Relaxed structures: ZrCr2

One point defect at a time was put into ZrCr2: Cr vacancy; Zr-on-Cr antisite. The perfect cell has 24 atoms. Its lattice was held, and the atoms relaxed.

A neutral Cr vacancy in ZrCr2 (Fd-3m), 24-atom cell, relaxed in r2SCAN (VASP):
{"group": "R-3m", "cell": {"a": 10.031, "c": 12.285}, "sites": [["Cr", "9e", 0, 0.5, 0], ["Cr", "18g", 0, 0.2516, 0.5], ["Cr", "18h", 0.0798, 0.1596, 0.1711], ["Zr", "6c", 0, 0, 0.3773], ["Zr", "18h", 0.0018, 0.5009, 0.3745]]}

A neutral Cr vacancy in ZrCr2 (Fd-3m), 24-atom cell, relaxed in PBEsol (VASP):
{"group": "R-3m", "cell": {"a": 9.966, "c": 12.206}, "sites": [["Cr", "9e", 0, 0.5, 0], ["Cr", "18g", 0, 0.2516, 0.5], ["Cr", "18h", 0.0801, 0.1602, 0.1692], ["Zr", "6c", 0, 0, 0.3767], ["Zr", "18h", 0.0017, 0.5009, 0.3745]]}

A neutral Zr-on-Cr antisite in ZrCr2 (Fd-3m), 24-atom cell, relaxed in r2SCAN (VASP):
{"group": "R-3m", "cell": {"a": 10.031, "c": 12.285}, "sites": [["Cr", "9e", 0, 0.5, 0], ["Cr", "18g", 0, 0.2478, 0.5], ["Cr", "18h", 0.088, 0.1761, 0.175], ["Zr", "3a", 0, 0, 0], ["Zr", "6c", 0, 0, 0.3764], ["Zr", "18h", 0.0058, 0.5029, 0.3755]]}

A neutral Zr-on-Cr antisite in ZrCr2 (Fd-3m), 24-atom cell, relaxed in PBEsol (VASP):
{"group": "R-3m", "cell": {"a": 9.966, "c": 12.206}, "sites": [["Cr", "9e", 0, 0.5, 0], ["Cr", "18g", 0, 0.2481, 0.5], ["Cr", "18h", 0.087, 0.1739, 0.1747], ["Zr", "3a", 0, 0, 0], ["Zr", "6c", 0, 0, 0.3766], ["Zr", "18h", 0.0053, 0.5026, 0.3754]]}
